Crystal record: Hg5Cu (P4/mmm)

Hg5Cu was modelled from Ag5Cu (P4/mmm) by replacing Ag by Hg.

The geometry is from r2SCAN (our DFT code, 500 eV cutoff) under symmetry constraints. Values from the hybrid HSE06 (our DFT code), PBEsol (our DFT code) and the machine-learned potential PET-OMAD-S follow a separate relaxation.

Computing times, on virtual CPUs of a shared AMD EPYC server
Method | k-points | One run
r2SCAN (our DFT code) | 13×13×3 | 46 s on 1 CPU
r2SCAN (VASP) | 13×13×3 | not given
PBEsol (our DFT code) | 13×13×3 | 31 s on 1 CPU
LAK (VASP) | 13×13×3 | not given
TM (VASP) | 13×13×3 | not given
HSE06 (our DFT code) | 11×11×3 | 34 s on 8 CPUs
PET-OMAD-S | n/a | under 1 s on 1 CPU
One run is the wall time to compute the 6-atom cell from scratch, at fixed geometry with those k-points, plus any analysis of its bands, orbitals and charges, which differs between methods.

A machine-learned potential finds that this structure, once disturbed, distorts and gains at least 37 meV per atom. HSE06 tends to make a metal's bands too wide and its moments too large, so a GGA is often nearer to measurement. The density of states is a broadened average over interpolated bands, and can be 20% or more from the value at the Fermi level itself.

Property | r2SCAN | HSE06 | PBEsol | PET-OMAD-S
Formation energy (eV/atom) | 0.113 | 0.070 | 0.076 | 0.062
Volume per atom (Å³) | 22.47 | 22.41 | 20.72 | 20.49
Density of states at E_F (states/eV per atom) | 0.32 | 0.30 | 0.34 | n/a
Highest phonon at Γ (cm⁻¹) | 121 | 118 | 138 | 146

It has no band gap in r2SCAN, and the states at the Fermi level are mainly Hg p and Hg s. It has none in HSE06 either. In VASP, r2SCAN gives a highest TO phonon at Γ of 134 cm⁻¹.

At 0 K, r2SCAN finds a vibration that is very soft or unstable. In r2SCAN it is unstable against its elements.

The crystal is tetragonal, P4/mmm (No. 123), with a = 3.099 Å, c = 14.045 Å. Its sites are Cu 1a (0, 0, 0); Hg 1d (1/2, 1/2, 1/2), 2g (0, 0, 0.3074), 2h (1/2, 1/2, 0.1212).